Relaxed structures: Na2CoS2

In Na2CoS2, one S atom in 12 was replaced by As or Sb. All runs used one cell of 30 atoms, in which the atoms and the lattice relaxed.

As substituting for S in Na2CoS2 (Ibam), 1 in 12, spin-polarized, relaxed in PBEsol:
30
Lattice="3.1366 5.6962 2.7247 3.0787 -5.6659 2.7287 6.2155 0.0359 -10.907" pbc="T T T"
Co 6.23 0.029 -9.532
Na 8.316 -1.661 -8.185
As 7.377 1.345 -8.136
Co 6.184 0.025 -6.797
Na 7.174 -4.008 -5.455
Na 10.27 -1.369 -5.473
S 7.445 -1.186 -5.481
S 4.961 1.252 -5.468
S 11.167 1.302 -5.44
Na 8.34 1.701 -5.362
S 8.111 4.501 -5.443
Co 6.195 0.017 -4.094
Na 5.148 -4.053 -2.737
Na 8.324 -1.605 -2.721
S 4.939 -1.252 -2.745
S 7.487 1.264 -2.743
Na 4.12 1.656 -2.717
Na 7.234 4.061 -2.712
Co 6.207 0.006 -1.387
Na 2.13 1.653 -0.071
S 4.363 -4.422 -0.014
Na 4.136 -1.611 0.001
S 1.306 -1.22 0.022
S 7.49 -1.241 -0.015
S 4.94 1.259 -0.003
Na 5.238 4.036 -0.009
Co 6.22 0.003 1.364
S 4.937 -1.225 2.745
Na 4.224 1.709 2.722
Co 6.249 0.026 4.08

As substituting for S in Na2CoS2 (Ibam), 1 in 12, spin-polarized, relaxed in r2SCAN (doubtful):
30
Lattice="3.2024 5.7047 2.8533 3.1271 -5.6652 2.8568 6.3258 0.0443 -11.4158" pbc="T T T"
Co 6.31 0.001 -9.9
Na 8.527 -1.639 -8.562
As 7.653 1.37 -8.542
Co 6.278 0.005 -7.204
Na 7.311 -3.975 -5.694
Na 10.434 -1.425 -5.742
S 7.602 -1.198 -5.711
S 4.985 1.225 -5.697
S 11.342 1.289 -5.69
S 8.145 4.457 -5.707
Na 8.5 1.675 -5.648
Co 6.321 0.036 -4.276
S 7.699 1.277 -2.862
Na 5.285 -4.024 -2.845
Na 8.456 -1.647 -2.834
S 4.998 -1.228 -2.836
Na 4.147 1.673 -2.837
Na 7.359 4.06 -2.812
Co 6.345 0.038 -1.439
S 4.449 -4.388 -0.008
Na 4.164 -1.584 -0.009
S 1.323 -1.197 0.006
S 7.684 -1.212 -0.004
S 5.01 1.299 -0.021
Na 2.189 1.674 -0.05
Na 5.375 4.082 -0.024
Co 6.333 0.036 1.416
S 4.994 -1.199 2.838
Na 4.269 1.732 2.818
Co 6.339 0.043 4.287

Sb substituting for S in Na2CoS2 (Ibam), 1 in 12, spin-polarized, relaxed in PBEsol:
30
Lattice="3.1741 5.732 2.7231 3.0765 -5.6871 2.7416 6.257 0.0717 -10.9366" pbc="T T T"
Co 6.25 0.019 -9.605
Na 8.386 -1.614 -8.203
Sb 7.443 1.552 -8.139
Co 6.152 0.002 -6.773
S 7.439 -1.192 -5.494
Na 10.223 -1.125 -5.527
S 4.94 1.224 -5.457
S 11.277 1.386 -5.458
S 8.168 4.57 -5.496
Na 7.182 -4.019 -5.446
Na 8.425 1.776 -5.293
Co 6.217 0.019 -4.106
S 7.524 1.26 -2.759
Na 5.13 -4.07 -2.739
Na 8.358 -1.647 -2.746
S 4.973 -1.257 -2.749
Na 4.153 1.659 -2.727
Na 7.272 4.079 -2.714
Co 6.249 -0.004 -1.397
Na 2.196 1.676 -0.13
S 4.371 -4.441 -0.016
Na 4.182 -1.607 0.004
S 1.344 -1.196 0.02
S 7.53 -1.249 -0.022
S 5.005 1.273 -0.015
Na 5.291 4.069 -0.02
Co 6.271 0.002 1.356
Na 4.363 1.769 2.717
S 4.991 -1.201 2.756
Co 6.308 0.037 4.1

Sb substituting for S in Na2CoS2 (Ibam), 1 in 12, spin-polarized, relaxed in r2SCAN (doubtful):
30
Lattice="3.2305 5.7479 2.7844 3.1154 -5.7257 2.8698 6.3826 0.1439 -11.3511" pbc="T T T"
Co 6.325 -0.005 -9.841
Na 8.579 -1.63 -8.495
Sb 7.73 1.546 -8.498
Co 6.271 0.007 -7.177
Na 10.396 -1.153 -5.789
S 8.223 4.479 -5.761
S 7.609 -1.204 -5.689
S 4.944 1.235 -5.679
Na 7.329 -3.987 -5.604
S 11.411 1.397 -5.649
Na 8.589 1.716 -5.496
Co 6.346 0.075 -4.279
Na 8.472 -1.705 -2.86
S 7.717 1.309 -2.866
Na 4.183 1.696 -2.877
Na 5.255 -4.01 -2.807
S 5.005 -1.203 -2.826
Na 7.386 4.134 -2.84
Co 6.382 0.055 -1.46
Na 2.28 1.745 -0.159
Na 5.422 4.155 -0.075
S 4.426 -4.394 0.029
Na 4.224 -1.554 -0.013
S 7.68 -1.229 -0.024
S 1.409 -1.113 0.045
S 5.084 1.361 -0.042
Co 6.362 0.042 1.39
S 5.032 -1.181 2.818
Na 4.465 1.856 2.803
Co 6.393 0.051 4.269
